Relaxed structures: Ba2SrSn2Sb4

In Ba2SrSn2Sb4, one Sb atom in 16 (7-fold site) was replaced by Si or Ge. All runs used one cell of 36 atoms, in which the atoms and the lattice relaxed.

Ba2SrSn2Sb4 (C2/m), relaxed in r2SCAN:
{"group": "C2/m", "cell": {"a": 16.836, "b": 5.261, "c": 7.722, "beta": 107.16}, "sites": [["Ba", "4i", 0.1359, 0, 0.5841], ["Sb", "4i", 0.0131, 0.5, 0.7099], ["Sb", "4i", 0.2117, 0, 0.1992], ["Sn", "4i", 0.1675, 0.5, 0.0181], ["Sr", "2a", 0, 0, 0]]}

Ba2SrSn2Sb4 (C2/m), relaxed in PBEsol:
{"group": "C2/m", "cell": {"a": 16.218, "b": 5.242, "c": 7.39, "beta": 105.89}, "sites": [["Ba", "4i", 0.137, 0, 0.6007], ["Sb", "4i", 0.0092, 0.5, 0.3074], ["Sb", "4i", 0.2128, 0, 0.202], ["Sn", "4i", 0.1565, 0.5, 0.0204], ["Sr", "2a", 0, 0, 0]]}

Ba2SrSn2Sb4 (C2/m), relaxed in HSE06:
{"group": "C2/m", "cell": {"a": 16.772, "b": 5.26, "c": 7.689, "beta": 106.87}, "sites": [["Ba", "4i", 0.1359, 0, 0.5848], ["Sb", "4i", 0.0157, 0.5, 0.7137], ["Sb", "4i", 0.2116, 0, 0.1968], ["Sn", "4i", 0.1677, 0.5, 0.0223], ["Sr", "2a", 0, 0, 0]]}

Si substituting for Sb (7-fold site) in Ba2SrSn2Sb4 (C2/m), 1 in 16, relaxed in r2SCAN:
36
Lattice="-2.1662 5.2258 7.365 -2.1662 -5.2258 7.365 16.8198 0 -0.2674" pbc="T T T"
Sr 0.041 0 0.027
Sn 5.42 0 -0.007
Sn 11.186 0 -0.043
Si 3.101 0 1.369
Sb 7.636 0 1.952
Ba 13.66 0 2.836
Ba 9.433 -2.636 4.108
Ba 9.433 2.636 4.108
Ba 1.089 0 4.272
Sb 7.067 0 4.921
Sb -1.315 -2.622 5.265
Sb -1.315 2.622 5.265
Sb 11.502 0 5.67
Sb 3.133 -2.69 5.886
Sb 3.133 2.69 5.886
Sn 11.913 -2.601 7.01
Sn 11.913 2.601 7.01
Sn 3.431 0 7.123
Sr 6.254 -2.603 7.188
Sr 6.254 2.603 7.188
Sn 8.968 0 7.283
Sr -2.157 0 7.355
Sn 0.577 -2.794 7.53
Sn 0.577 2.794 7.53
Sb 9.404 -2.581 8.642
Sb 9.404 2.581 8.642
Sb 0.924 0 8.684
Sb 13.831 -2.611 9.266
Sb 5.399 0 9.303
Sb 13.831 2.611 9.266
Ba 11.509 0 10.231
Ba 3.01 -2.622 10.285
Ba 3.01 2.622 10.285
Ba -1.126 0 11.639
Sb 4.947 0 12.447
Sb 9.375 0 13.074

Si substituting for Sb (7-fold site) in Ba2SrSn2Sb4 (C2/m), 1 in 16, relaxed in PBEsol:
36
Lattice="-2.0396 5.2323 7.0582 -2.0396 -5.2323 7.0582 16.3473 0 -0.1061" pbc="T T T"
Sr 0.028 0 0.015
Sn 5.326 0 0.04
Sn 10.761 0 0.085
Si 2.984 0 1.369
Sb 7.597 0 1.995
Ba 13.328 0 2.737
Ba 9.178 -2.615 4.135
Ba 9.178 2.615 4.135
Ba 1.077 0 4.225
Sb 6.658 0 4.778
Sb 14.904 -2.624 4.858
Sb 14.904 2.624 4.858
Sb 11.244 0 5.516
Sb 3.101 -2.687 5.668
Sb 3.101 2.687 5.668
Sn 11.768 -2.61 6.804
Sn 3.584 0 6.816
Sn 11.768 2.61 6.804
Sr 6.146 -2.614 6.98
Sr -2.029 0 7.041
Sr 6.146 2.614 6.98
Sn 8.686 0 7.116
Sn 0.511 -2.788 7.28
Sn 0.511 2.788 7.28
Sb 0.996 0 8.317
Sb 9.221 -2.592 8.414
Sb 9.221 2.592 8.414
Sb 5.553 0 9.118
Sb -2.572 -2.615 9.213
Sb -2.572 2.615 9.213
Ba 3.031 -2.617 9.823
Ba 11.295 0 9.813
Ba 3.031 2.617 9.823
Ba -0.989 0 11.261
Sb 4.704 0 11.93
Sb 9.217 0 12.6

Si substituting for Sb (7-fold site) in Ba2SrSn2Sb4 (C2/m), 1 in 16, relaxed in HSE06:
36
Lattice="-2.1451 5.2193 7.3458 -2.1451 -5.2193 7.3458 16.7571 0 -0.2368" pbc="T T T"
Sr 0.04 0 0.027
Sn 5.387 0 0.012
Sn 11.149 0 -0.015
Si 3.083 0 1.396
Sb 7.612 0 1.948
Ba 13.616 0 2.858
Ba 9.409 -2.635 4.111
Ba 9.409 2.635 4.111
Ba 1.09 0 4.274
Sb 7.063 0 4.901
Sb -1.285 -2.621 5.26
Sb -1.285 2.621 5.26
Sb 11.464 0 5.684
Sb 3.13 -2.695 5.898
Sb 3.13 2.695 5.898
Sn 11.882 -2.598 7
Sn 11.882 2.598 7
Sn 3.429 0 7.107
Sr 6.246 -2.599 7.177
Sr 6.246 2.599 7.177
Sr -2.135 0 7.336
Sn 8.941 0 7.292
Sn 0.581 -2.786 7.534
Sn 0.581 2.786 7.534
Sb 9.389 -2.578 8.633
Sb 9.389 2.578 8.633
Sb 0.937 0 8.668
Sb 13.779 -2.607 9.258
Sb 5.39 0 9.275
Sb 13.779 2.607 9.258
Ba 11.488 0 10.231
Ba 3.016 -2.618 10.269
Ba 3.016 2.618 10.269
Ba -1.101 0 11.615
Sb 4.971 0 12.434
Sb 9.364 0 13.065

Ge substituting for Sb (7-fold site) in Ba2SrSn2Sb4 (C2/m), 1 in 16, relaxed in r2SCAN:
36
Lattice="-2.1677 5.2315 7.3656 -2.1677 -5.2315 7.3656 16.8277 0 -0.2689" pbc="T T T"
Sr 0.045 0 0.036
Sn 5.428 0 -0.005
Sn 11.193 0 -0.021
Ge 3.082 0 1.43
Sb 7.653 0 1.941
Ba 13.661 0 2.824
Ba 9.438 -2.648 4.108
Ba 9.438 2.648 4.108
Ba 1.074 0 4.305
Sb 7.062 0 4.882
Sb -1.326 -2.625 5.264
Sb -1.326 2.625 5.264
Sb 11.502 0 5.657
Sb 3.139 -2.703 5.882
Sb 3.139 2.703 5.882
Sn 11.916 -2.596 7.015
Sn 11.916 2.596 7.015
Sn 3.447 0 7.103
Sr 14.656 0 7.088
Sr 6.263 -2.595 7.183
Sr 6.263 2.595 7.183
Sn 8.966 0 7.268
Sn 0.581 -2.776 7.512
Sn 0.581 2.776 7.512
Sb 9.408 -2.565 8.645
Sb 9.408 2.565 8.645
Sb 0.928 0 8.668
Sb 13.836 -2.61 9.269
Sb 5.397 0 9.29
Sb 13.836 2.61 9.269
Ba 11.508 0 10.242
Ba 3.02 -2.61 10.281
Ba 3.02 2.61 10.281
Ba -1.128 0 11.629
Sb 4.957 0 12.475
Sb 9.382 0 13.095

Ge substituting for Sb (7-fold site) in Ba2SrSn2Sb4 (C2/m), 1 in 16, relaxed in PBEsol:
36
Lattice="-2.0428 5.2376 7.0551 -2.0428 -5.2376 7.0551 16.3588 0 -0.1102" pbc="T T T"
Sr 0.026 0 0.021
Sn 5.349 0 0.03
Sn 10.762 0 0.101
Ge 2.978 0 1.429
Sb 7.622 0 1.989
Ba 13.331 0 2.732
Ba 9.184 -2.619 4.137
Ba 9.184 2.619 4.137
Ba 1.055 0 4.254
Sb 6.638 0 4.749
Sb 14.904 -2.628 4.856
Sb 14.904 2.628 4.856
Sb 11.245 0 5.512
Sb 3.107 -2.692 5.646
Sb 3.107 2.692 5.646
Sn 11.768 -2.609 6.806
Sn 3.611 0 6.781
Sn 11.768 2.609 6.806
Sr 14.316 0 6.935
Sr 6.15 -2.61 6.972
Sr 6.15 2.61 6.972
Sn 8.679 0 7.107
Sn 0.523 -2.775 7.247
Sn 0.523 2.775 7.247
Sb 1.003 0 8.289
Sb 9.224 -2.586 8.415
Sb 9.224 2.586 8.415
Sb 5.56 0 9.115
Sb -2.582 -2.618 9.212
Sb -2.582 2.618 9.212
Ba 3.043 -2.606 9.808
Ba 11.293 0 9.816
Ba 3.043 2.606 9.808
Ba -0.989 0 11.238
Sb 4.707 0 11.933
Sb 9.218 0 12.61

Ge substituting for Sb (7-fold site) in Ba2SrSn2Sb4 (C2/m), 1 in 16, relaxed in HSE06:
36
Lattice="-2.146 5.2261 7.3449 -2.146 -5.2261 7.3449 16.7679 0 -0.2361" pbc="T T T"
Sr 0.041 0 0.038
Sn 5.396 0 0.015
Sn 11.155 0 0.019
Ge 3.06 0 1.452
Sb 7.64 0 1.929
Ba 13.617 0 2.846
Ba 9.416 -2.649 4.113
Ba 9.416 2.649 4.113
Ba 1.073 0 4.318
Sb 7.051 0 4.844
Sb -1.301 -2.624 5.257
Sb -1.301 2.624 5.257
Sb 11.465 0 5.672
Sb 3.141 -2.714 5.89
Sb 3.141 2.714 5.89
Sn 11.885 -2.591 7.012
Sn 11.885 2.591 7.012
Sn 3.453 0 7.079
Sr 14.615 0 7.101
Sr 6.261 -2.586 7.169
Sr 6.261 2.586 7.169
Sn 8.938 0 7.274
Sn 0.588 -2.768 7.508
Sn 0.588 2.768 7.508
Sb 9.397 -2.554 8.643
Sb 0.944 0 8.642
Sb 9.397 2.554 8.643
Sb 13.791 -2.606 9.267
Sb 5.389 0 9.258
Sb 13.791 2.606 9.267
Ba 11.488 0 10.247
Ba 3.033 -2.602 10.26
Ba 3.033 2.602 10.26
Ba -1.1 0 11.601
Sb 4.986 0 12.469
Sb 9.373 0 13.093
